Relaxed structures: CuInTe2

Biaxial strain was applied to CuInTe2 in the (100) plane. Positive strain is tensile. The atoms and the rest of the lattice relaxed, so that the only stress is the imposed one.

CuInTe2 (I-42d), -0.75% biaxial strain in the (100) plane, relaxed in PBEsol (VASP):
{"group": "I2_12_12_1", "cell": {"a": 6.136, "b": 6.239, "c": 12.301}, "sites": [["Cu", "4c", 0, 0.25, 0.6251], ["In", "4c", 0, 0.25, 0.125], ["Te", "4a", 0.2128, 0, 0.75], ["Te", "4b", 0.25, 0.4637, 0.5]]}

CuInTe2 (I-42d), +0.75% biaxial strain in the (100) plane, relaxed in PBEsol (VASP):
{"group": "I2_12_12_1", "cell": {"a": 6.125, "b": 6.229, "c": 12.487}, "sites": [["Cu", "4c", 0, 0.25, 0.6251], ["In", "4c", 0, 0.25, 0.125], ["Te", "4a", 0.2126, 0.5, 0.75], ["Te", "4b", 0.25, 0.0365, 0.5]]}

CuInTe2 (I-42d), +1.5% biaxial strain in the (100) plane, relaxed in PBEsol (VASP):
{"group": "I2_12_12_1", "cell": {"a": 6.067, "b": 6.275, "c": 12.58}, "sites": [["Cu", "4c", 0, 0.25, 0.6252], ["In", "4c", 0, 0.25, 0.125], ["Te", "4a", 0.2119, 0.5, 0.75], ["Te", "4b", 0.25, 0.036, 0.5]]}

CuInTe2 (I-42d), +1.5% biaxial strain in the (100) plane, other dimensions held, relaxed in PBEsol (VASP):
{"group": "I2_12_12_1", "cell": {"a": 6.182, "b": 6.275, "c": 12.58}, "sites": [["Cu", "4c", 0, 0.25, 0.6251], ["In", "4c", 0, 0.25, 0.125], ["Te", "4a", 0.213, 0.5, 0.75], ["Te", "4b", 0.25, 0.0361, 0.5]]}
